Relaxed structures: HfNi8

In HfNi8, every Ni atom was replaced by Co, Pd or Au. Each began in the structure of HfNi8, and the atoms and the lattice relaxed within its symmetry.

HfAu8 (I4/mmm), relaxed in PBEsol:
{"group": "I4/mmm", "cell": {"a": 8.783, "c": 4.056}, "sites": [["Au", "8h", 0.1635, 0.1635, 0.5], ["Au", "8i", 0, 0.3306, 0], ["Hf", "2a", 0, 0, 0]]}
